Relaxed structures: Al8PAs3Sb4

The amount of Sn in Al8PAs3Sb4 was varied, by putting it in place of one Sb atom (site 1 of 4) in cells of 48 and 16 atoms. In each cell the atoms and the lattice relaxed.

Sn substituting for Sb (site 1 of 4) in Al8PAs3Sb4 (R3m), 8.33% Sn, spin-polarized, relaxed in r2SCAN (VASP):
48
Lattice="0.0004 7.2083 -0.0004 -6.2423 -3.6045 -0.0004 -2.0782 1.1998 27.4981" pbc="T T T"
Al -4.162 0.035 0.226
Al -6.211 3.586 0.225
Al -2.111 3.587 0.226
Sb -6.242 -1.202 1.241
Sb -2.08 6.007 1.241
Sn -4.161 2.402 1.286
Al -6.242 -1.202 3.935
Al -4.161 2.402 3.914
Al -2.08 6.006 3.935
As -6.245 1.198 4.698
As -2.076 1.199 4.698
As -4.16 4.809 4.698
Al -6.247 1.197 7.154
Al -2.073 1.197 7.154
Al -4.16 4.812 7.154
As -4.16 0.004 7.921
As -6.237 3.601 7.921
As -2.084 3.601 7.921
Al -4.16 0.001 10.375
Al -6.239 3.602 10.374
Al -2.081 3.603 10.375
P -6.241 -1.203 11.063
P -4.16 2.402 11.067
P -2.079 6.006 11.063
Al -6.241 -1.203 13.429
Al -4.16 2.402 13.432
Al -2.079 6.006 13.429
As -6.241 1.199 14.201
As -2.08 1.201 14.201
As -4.159 4.805 14.201
Al -6.241 1.198 16.653
Al -2.08 1.201 16.653
Al -4.158 4.806 16.653
Sb -4.16 -0.001 17.683
Sb -6.24 3.603 17.675
Sb -2.079 3.603 17.683
Al -4.16 -0.001 20.338
Al -6.24 3.603 20.328
Al -2.079 3.603 20.338
Sb -6.24 -1.206 21.36
Sb -4.163 2.403 21.361
Sb -2.075 6.008 21.36
Al -6.24 -1.211 24.029
Al -4.167 2.406 24.029
Al -2.071 6.01 24.029
Sb -6.24 1.189 25.045
Sb -2.088 1.206 25.045
Sb -4.149 4.81 25.045

Sn substituting for Sb (site 1 of 4) in Al8PAs3Sb4 (R3m), 8.33% Sn, spin-polarized, relaxed in PBEsol (VASP):
48
Lattice="0.0002 7.1958 -0.0006 -6.2317 -3.598 -0.0006 -2.0732 1.197 27.4811" pbc="T T T"
Al -4.154 0.04 0.236
Al -6.197 3.578 0.235
Al -2.112 3.578 0.236
Sb -6.232 -1.199 1.242
Sb -2.078 5.997 1.242
Sn -4.155 2.399 1.294
Al -6.231 -1.2 3.928
Al -4.153 2.398 3.914
Al -2.076 5.996 3.928
As -6.234 1.197 4.692
As -2.073 1.197 4.693
As -4.153 4.801 4.692
Al -6.237 1.194 7.15
Al -4.153 4.805 7.15
Al -2.069 1.194 7.15
As -4.153 0.005 7.915
As -6.225 3.594 7.914
As -2.081 3.594 7.915
Al -4.153 0.001 10.371
Al -6.228 3.596 10.37
Al -2.077 3.596 10.371
P -6.23 -1.201 11.047
P -2.075 5.996 11.047
P -4.153 2.398 11.052
Al -6.23 -1.201 13.414
Al -4.153 2.398 13.418
Al -2.075 5.996 13.414
As -6.23 1.197 14.182
As -2.075 1.198 14.183
As -4.152 4.797 14.182
Al -6.23 1.195 16.635
Al -2.077 1.199 16.636
Al -4.15 4.798 16.635
Sb -4.152 -0.001 17.674
Sb -6.229 3.596 17.662
Sb -2.075 3.596 17.674
Al -4.151 -0.002 20.324
Al -6.228 3.596 20.309
Al -2.074 3.596 20.324
Sb -6.229 -1.206 21.353
Sb -4.156 2.399 21.353
Sb -2.07 5.997 21.353
Al -6.228 -1.213 24.017
Al -4.16 2.402 24.017
Al -2.064 6 24.017
Sb -6.228 1.184 25.041
Sb -2.086 1.204 25.041
Sb -4.139 4.802 25.041

Sn substituting for Sb (site 1 of 4) in Al8PAs3Sb4 (R3m), 25% Sn, spin-polarized, relaxed in r2SCAN (VASP):
16
Lattice="-2.0708 3.5867 0 2.0708 3.5867 0 -2.0708 -1.1956 -27.762" pbc="T T T"
Al 0 2.391 -27.664
Sn -2.071 1.196 -26.414
Al -2.071 1.196 -23.724
As -2.071 3.587 -22.939
Al -2.071 3.587 -20.482
As 0 2.391 -19.708
Al 0 2.391 -17.254
P -2.071 1.196 -16.559
Al -2.071 1.196 -14.193
As -2.071 3.587 -13.416
Al -2.071 3.587 -10.965
Sb 0 2.391 -9.931
Al 0 2.391 -7.278
Sb 0 4.782 -6.249
Al 0 4.782 -3.587
Sb -2.071 3.587 -2.555

Sn substituting for Sb (site 1 of 4) in Al8PAs3Sb4 (R3m), 25% Sn, spin-polarized, relaxed in PBEsol (VASP):
16
Lattice="-2.067 3.5801 0 2.067 3.5801 0 -2.067 -1.1934 -27.7531" pbc="T T T"
Al 0 2.387 -27.652
Sn -2.067 1.193 -26.4
Al -2.067 1.193 -23.717
As -2.067 3.58 -22.933
Al -2.067 3.58 -20.473
As 0 2.387 -19.701
Al 0 2.387 -17.244
P -2.067 1.193 -16.561
Al -2.067 1.193 -14.193
As -2.067 3.58 -13.419
Al -2.067 3.58 -10.965
Sb 0 2.387 -9.926
Al 0 2.387 -7.279
Sb 0 4.774 -6.243
Al 0 4.774 -3.587
Sb -2.067 3.58 -2.547
